Relaxed structures: AgCd2GaS4

Films of AgCd2GaS4 with (100) faces were cut to different thicknesses. Each has the bulk's composition, and bare surfaces. Indices refer to the conventional cell of the ordered crystal (I-42m). On the tetragonal axes of the simpler crystal in which Ga and Ag aren't told apart, (100) is of the type {110}. The in-plane lattice was held at the bulk's, and all atoms relaxed.

The (100) surface of AgCd2GaS4 (I-42m), 5.7 Å film, relaxed in HSE06:
16
Lattice="11.0763 0 0 0 5.8415 0 0 0 18.5494" pbc="T T F"
S 1.358 1.693 6.329
S 9.718 4.149 6.329
Ga 0 2.921 7.554
Cd 2.19 0.205 7.978
Cd 8.887 5.636 7.978
Ag 5.538 2.921 8.454
S 9.737 1.789 9.23
S 1.339 4.053 9.23
S 4.199 1.132 9.319
S 6.877 4.71 9.319
Ag 0 0 10.096
Cd 7.728 2.715 10.572
Cd 3.349 3.126 10.572
Ga 5.538 0 10.995
S 6.897 1.228 12.22
S 4.18 4.614 12.22

The (100) surface of AgCd2GaS4 (I-42m), 5.7 Å film, relaxed in PBEsol:
16
Lattice="11.0608 0 0 0 5.742 0 0 0 18.5494" pbc="T T F"
S 1.345 1.64 6.313
S 9.716 4.102 6.313
Ga 0 2.871 7.546
Cd 2.162 0.204 7.997
Cd 8.899 5.538 7.997
Ag 5.53 2.871 8.593
S 9.719 1.791 9.248
S 1.342 3.951 9.248
S 4.189 1.08 9.302
S 6.872 4.662 9.302
Ag 0 0 9.956
Cd 7.693 2.667 10.553
Cd 3.368 3.075 10.553
Ga 5.53 0 11.003
S 6.875 1.231 12.236
S 4.185 4.511 12.236

The (100) surface of AgCd2GaS4 (I-42m), 5.7 Å film, relaxed in r2SCAN:
16
Lattice="11.0398 0 0 0 5.8272 0 0 0 18.5494" pbc="T T F"
S 1.339 1.678 6.308
S 9.701 4.149 6.308
Ga 0 2.914 7.542
Cd 2.163 0.196 7.966
Cd 8.876 5.631 7.966
Ag 5.52 2.914 8.555
S 9.695 1.812 9.227
S 1.345 4.016 9.227
S 4.175 1.102 9.323
S 6.865 4.725 9.323
Ag 0 0 9.995
Cd 7.683 2.717 10.583
Cd 3.356 3.11 10.583
Ga 5.52 0 11.007
S 6.859 1.235 12.241
S 4.181 4.592 12.241

The (100) surface of AgCd2GaS4 (I-42m), 8.6 Å film, relaxed in HSE06:
24
Lattice="11.0763 0 0 0 5.8415 0 0 0 21.4217" pbc="T T F"
S 1.473 1.831 6.256
S 9.603 4.01 6.256
Ga 0 2.921 7.498
Cd 2.083 0.211 7.848
Cd 8.993 5.631 7.848
Ag 5.538 2.921 8.681
S 9.851 1.655 9.129
S 1.225 4.187 9.129
S 4.108 1.173 9.348
S 6.968 4.669 9.348
Ag 0 0 10.711
Ga 5.538 0 10.711
Cd 2.752 2.921 10.711
Cd 8.325 2.921 10.711
S 6.968 1.173 12.073
S 4.108 4.669 12.073
S 1.225 1.655 12.293
S 9.851 4.187 12.293
Ag 5.538 2.921 12.741
Cd 8.993 0.211 13.574
Cd 2.083 5.631 13.574
Ga 0 2.921 13.924
S 9.603 1.831 15.166
S 1.473 4.01 15.166

The (100) surface of AgCd2GaS4 (I-42m), 8.6 Å film, relaxed in PBEsol:
24
Lattice="11.0608 0 0 0 5.742 0 0 0 21.4217" pbc="T T F"
S 1.47 1.806 6.292
S 9.591 3.936 6.292
Ga 0 2.871 7.557
Cd 2.022 0.204 7.897
Cd 9.039 5.538 7.897
Ag 5.53 2.871 8.857
S 9.844 1.633 9.203
S 1.216 4.109 9.203
S 4.09 1.128 9.321
S 6.971 4.614 9.321
Ag 0 0 10.711
Ga 5.53 0 10.711
Cd 2.819 2.871 10.711
Cd 8.242 2.871 10.711
S 6.971 1.128 12.101
S 4.09 4.614 12.101
S 1.216 1.633 12.218
S 9.844 4.109 12.218
Ag 5.53 2.871 12.565
Cd 9.039 0.204 13.524
Cd 2.022 5.538 13.524
Ga 0 2.871 13.864
S 9.591 1.806 15.129
S 1.47 3.936 15.129

The (100) surface of AgCd2GaS4 (I-42m), 8.6 Å film, relaxed in r2SCAN:
24
Lattice="11.0398 0 0 0 5.8272 0 0 0 21.4217" pbc="T T F"
S 1.462 1.828 6.252
S 9.578 4 6.252
Ga 0 2.914 7.505
Cd 2.041 0.206 7.851
Cd 8.999 5.621 7.851
Ag 5.52 2.914 8.785
S 9.823 1.659 9.144
S 1.216 4.168 9.144
S 4.087 1.148 9.335
S 6.953 4.679 9.335
Ag 0 0 10.711
Ga 5.52 0 10.711
Cd 2.771 2.914 10.711
Cd 8.268 2.914 10.711
S 6.953 1.148 12.086
S 4.087 4.679 12.086
S 1.216 1.659 12.278
S 9.823 4.168 12.278
Ag 5.52 2.914 12.637
Cd 8.999 0.206 13.571
Cd 2.041 5.621 13.571
Ga 0 2.914 13.917
S 9.578 1.828 15.17
S 1.462 4 15.17

The (100) surface of AgCd2GaS4 (I-42m), 11.5 Å film, relaxed in HSE06:
32
Lattice="11.0763 0 0 0 5.8415 0 0 0 24.2939" pbc="T T F"
S 1.471 1.821 6.228
S 9.605 4.021 6.228
Ga 0 2.921 7.46
Cd 2.099 0.213 7.83
Cd 8.978 5.629 7.83
Ag 5.538 2.921 8.712
S 9.856 1.661 9.1
S 1.22 4.181 9.1
S 4.108 1.143 9.333
S 6.968 4.699 9.333
Ag 0 0 10.649
Ga 5.538 0 10.731
Cd 2.755 2.912 10.654
Cd 8.321 2.929 10.654
S 6.837 1.37 12.022
S 4.239 4.472 12.022
S 1.299 1.551 12.272
S 9.778 4.29 12.272
Cd 8.293 0.008 13.64
Ga 0 2.921 13.562
Ag 5.538 2.921 13.645
Cd 2.783 5.833 13.64
S 9.647 1.778 14.961
S 1.43 4.064 14.961
S 4.318 1.26 15.194
S 6.758 4.582 15.194
Ag 0 0 15.582
Cd 7.637 2.708 16.464
Cd 3.439 3.134 16.464
Ga 5.538 0 16.834
S 7.009 1.1 18.066
S 4.067 4.741 18.066

The (100) surface of AgCd2GaS4 (I-42m), 11.5 Å film, relaxed in PBEsol:
32
Lattice="11.0608 0 0 0 5.742 0 0 0 24.2939" pbc="T T F"
S 1.47 1.782 6.275
S 9.591 3.96 6.275
Ga 0 2.871 7.513
Cd 2.057 0.221 7.914
Cd 9.004 5.521 7.914
Ag 5.53 2.871 8.921
S 9.842 1.649 9.172
S 1.219 4.093 9.172
S 4.102 1.094 9.359
S 6.959 4.648 9.359
Ag 0 0 10.61
Cd 2.796 2.856 10.676
Cd 8.264 2.886 10.676
Ga 5.53 0 10.797
S 6.817 1.381 12.086
S 4.244 4.362 12.086
S 1.286 1.491 12.208
S 9.774 4.252 12.208
Ga 0 2.871 13.497
Cd 8.327 0.015 13.618
Cd 2.734 5.727 13.618
Ag 5.53 2.871 13.684
S 9.633 1.777 14.935
S 1.428 3.965 14.935
S 4.311 1.222 15.122
S 6.749 4.52 15.122
Ag 0 0 15.373
Cd 7.587 2.65 16.38
Cd 3.473 3.092 16.38
Ga 5.53 0 16.781
S 7 1.089 18.019
S 4.06 4.654 18.019

The (100) surface of AgCd2GaS4 (I-42m), 11.5 Å film, relaxed in r2SCAN:
32
Lattice="11.0398 0 0 0 5.8272 0 0 0 24.2939" pbc="T T F"
S 1.458 1.81 6.221
S 9.582 4.017 6.221
Ga 0 2.914 7.457
Cd 2.066 0.214 7.839
Cd 8.974 5.613 7.839
Ag 5.52 2.914 8.825
S 9.821 1.671 9.106
S 1.218 4.156 9.106
S 4.09 1.116 9.337
S 6.95 4.711 9.337
Ag 0 0 10.611
Cd 2.763 2.899 10.659
Cd 8.277 2.928 10.659
Ga 5.52 0 10.751
S 6.802 1.379 12.043
S 4.238 4.448 12.043
S 1.282 1.535 12.251
S 9.758 4.292 12.251
Ga 0 2.914 13.543
Cd 8.283 0.014 13.635
Cd 2.757 5.813 13.635
Ag 5.52 2.914 13.683
S 9.61 1.798 14.957
S 1.43 4.03 14.957
S 4.301 1.242 15.188
S 6.738 4.585 15.188
Ag 0 0 15.469
Cd 7.586 2.699 16.455
Cd 3.454 3.128 16.455
Ga 5.52 0 16.837
S 6.978 1.103 18.073
S 4.062 4.724 18.073

The (100) surface of AgCd2GaS4 (I-42m), 14.4 Å film, relaxed in HSE06:
40
Lattice="11.0763 0 0 0 5.8415 0 0 0 27.1662" pbc="T T F"
S 1.483 1.839 6.211
S 9.593 4.002 6.211
Ga 0 2.921 7.447
Cd 2.09 0.213 7.802
Cd 8.987 5.628 7.802
Ag 5.538 2.921 8.675
S 9.873 1.644 9.086
S 1.203 4.198 9.086
S 4.107 1.146 9.299
S 6.97 4.696 9.299
Cd 2.754 2.924 10.616
Cd 8.322 2.918 10.616
Ag 0 0 10.693
Ga 5.538 0 10.69
S 6.83 1.363 11.991
S 4.246 4.479 11.991
S 1.316 1.593 12.255
S 9.76 4.248 12.255
Cd 2.779 0 13.583
Cd 8.297 0 13.583
Ga 0 2.921 13.583
Ag 5.538 2.921 13.583
S 9.76 1.593 14.911
S 1.316 4.248 14.911
S 4.246 1.363 15.175
S 6.83 4.479 15.175
Ag 0 0 16.473
Ga 5.538 0 16.476
Cd 2.754 2.918 16.55
Cd 8.322 2.924 16.55
S 6.97 1.146 17.867
S 4.107 4.696 17.867
S 1.203 1.644 18.08
S 9.873 4.198 18.08
Ag 5.538 2.921 18.491
Cd 8.987 0.213 19.364
Cd 2.09 5.628 19.364
Ga 0 2.921 19.719
S 9.593 1.839 20.955
S 1.483 4.002 20.955

The (100) surface of AgCd2GaS4 (I-42m), 14.4 Å film, relaxed in PBEsol:
40
Lattice="11.0608 0 0 0 5.742 0 0 0 27.1662" pbc="T T F"
S 1.49 1.816 6.29
S 9.571 3.926 6.29
Ga 0 2.871 7.536
Cd 2.043 0.216 7.902
Cd 9.018 5.526 7.902
Ag 5.53 2.871 8.894
S 9.873 1.619 9.194
S 1.188 4.123 9.194
S 4.095 1.103 9.337
S 6.966 4.639 9.337
Ag 0 0 10.726
Cd 2.781 2.861 10.656
Cd 8.28 2.881 10.656
Ga 5.53 0 10.756
S 6.818 1.366 12.054
S 4.243 4.377 12.054
S 1.304 1.544 12.243
S 9.757 4.198 12.243
Cd 2.759 0 13.583
Cd 8.302 0 13.583
Ga 0 2.871 13.583
Ag 5.53 2.871 13.583
S 9.757 1.544 14.923
S 1.304 4.198 14.923
S 4.243 1.366 15.112
S 6.818 4.377 15.112
Ag 0 0 16.44
Ga 5.53 0 16.41
Cd 2.781 2.881 16.51
Cd 8.28 2.861 16.51
S 6.966 1.103 17.829
S 4.095 4.639 17.829
S 1.188 1.619 17.972
S 9.873 4.123 17.972
Ag 5.53 2.871 18.272
Cd 9.018 0.216 19.264
Cd 2.043 5.526 19.264
Ga 0 2.871 19.63
S 9.571 1.816 20.877
S 1.49 3.926 20.877

The (100) surface of AgCd2GaS4 (I-42m), 14.4 Å film, relaxed in r2SCAN:
40
Lattice="11.0398 0 0 0 5.8272 0 0 0 27.1662" pbc="T T F"
S 1.477 1.838 6.211
S 9.563 3.989 6.211
Ga 0 2.914 7.452
Cd 2.053 0.213 7.811
Cd 8.987 5.614 7.811
Ag 5.52 2.914 8.783
S 9.85 1.645 9.102
S 1.189 4.182 9.102
S 4.086 1.122 9.299
S 6.954 4.706 9.299
Cd 2.756 2.91 10.616
Cd 8.284 2.917 10.616
Ag 0 0 10.696
Ga 5.52 0 10.702
S 6.802 1.366 12.002
S 4.238 4.461 12.002
S 1.307 1.587 12.252
S 9.733 4.24 12.252
Cd 2.768 0 13.583
Cd 8.272 0 13.583
Ga 0 2.914 13.583
Ag 5.52 2.914 13.583
S 9.733 1.587 14.914
S 1.307 4.24 14.914
S 4.238 1.366 15.164
S 6.802 4.461 15.164
Ag 0 0 16.47
Ga 5.52 0 16.465
Cd 2.756 2.917 16.551
Cd 8.284 2.91 16.551
S 6.954 1.122 17.867
S 4.086 4.706 17.867
S 1.189 1.645 18.064
S 9.85 4.182 18.064
Ag 5.52 2.914 18.384
Cd 8.987 0.213 19.355
Cd 2.053 5.614 19.355
Ga 0 2.914 19.714
S 9.563 1.838 20.955
S 1.477 3.989 20.955
